Crystal record: GeBi2S2Te2 (R3m)

GeBi2S2Te2 was derived from GeSb2S2Te2 (R3m; itself made from GeSb2Te4 by substitution) by replacing Sb by As, then replacing As by Bi.

VASP relaxed the cell in rev-vdW-DF2, with PBE PAW potentials (S, Ge_d, Te, Bi_d), a 500 eV cutoff, Gaussian smearing of 0.1 eV.

Computing times, on virtual CPUs of a shared server
Method | k-points | One run
rev-vdW-DF2 (VASP) | 10×10×10 | 3.7 min on 8 CPUs
r2SCAN (VASP) | 10×10×10 | 8.5 min on 2 CPUs
One run is the wall time to compute the 7-atom cell from scratch, at fixed geometry with those k-points, plus any analysis of its bands, orbitals and charges, which differs between methods.

A machine-learned potential finds that this structure, once disturbed, distorts and gains at least 25 meV per atom. Spin-orbit coupling is left out of the properties listed below, though the crystal holds Bi and Te. The formation energy's elemental references include the S8 molecule.

The crystal is trigonal (R3m). Its primitive cell in POSCAR format:
GeBi2S2Te2
1.0
-2.0641 3.5752 0
2.0641 3.5752 0
-2.0641 -1.1917 -13.056
S Ge Bi Te
2 1 2 2
Direct
0.4268 0.1464 0.7197
0.7045 0.5909 0.8864
0.011 0.978 0.9671
0.1286 0.7428 0.6142
0.859 0.282 0.4229
0.576 0.848 0.2719
0.2941 0.4119 0.1178

Band gap (eV): rev-vdW-DF2 gives 0.16
Formation energy (eV/atom): rev-vdW-DF2 gives −0.049
Volume per atom (Å³): rev-vdW-DF2 gives 27.53

The rev-vdW-DF2 gap is so narrow that the bands may be crossed or inverted.